Orthorhombic GeWO5 from first principles

This crystal was modelled from SnWO5 (Pmm2; itself made from Ta2O5 by substitution) by replacing Sn by Ge.

PBE: plane-wave DFT (VASP), gave the structure
CHGNet 0.3.0: machine-learned potential, relaxed for itself

Computing times, on virtual CPUs of a shared server
Method | k-points | One run
PBE (VASP) | 8×4×5 | 3.8 min on 2 CPUs
LAK (VASP) | 8×4×5 | 6.5 min on 2 CPUs
CHGNet 0.3.0 | n/a | under 1 s on 1 CPU
One run is the wall time to compute the 14-atom cell from scratch, at fixed geometry with those k-points, plus any analysis of its bands, orbitals and charges, which differs between methods.

data_GeWO5
_symmetry_space_group_name_H-M 'Pmma'
_symmetry_Int_Tables_number 51
_cell_length_a 6.765
_cell_length_b 3.731
_cell_length_c 6.177
_cell_angle_alpha 90
_cell_angle_beta 90
_cell_angle_gamma 90
loop_
_atom_site_label
_atom_site_fract_x
_atom_site_fract_y
_atom_site_fract_z
O1 0 0.5 0.5
O2 0.75 0.5 0.0573
O3 0.0494 0 0.1795
O4 0.25 0 0.626
Ge1 0 0 0.5
W1 0.75 0 0.0543

Property | Method and value
Formation energy (eV/atom) | PBE gives −1.702
Volume per atom (Å³) | PBE gives 11.14, CHGNet 0.3.0 gives 11.39
Bulk modulus (GPa) | CHGNet 0.3.0 gives 211

It has no band gap in PBE, and the states at the Fermi level are mainly O p and W d.

At 0 K, CHGNet 0.3.0 finds it unstable, with imaginary vibration at the zone centre (down to 183i cm⁻¹).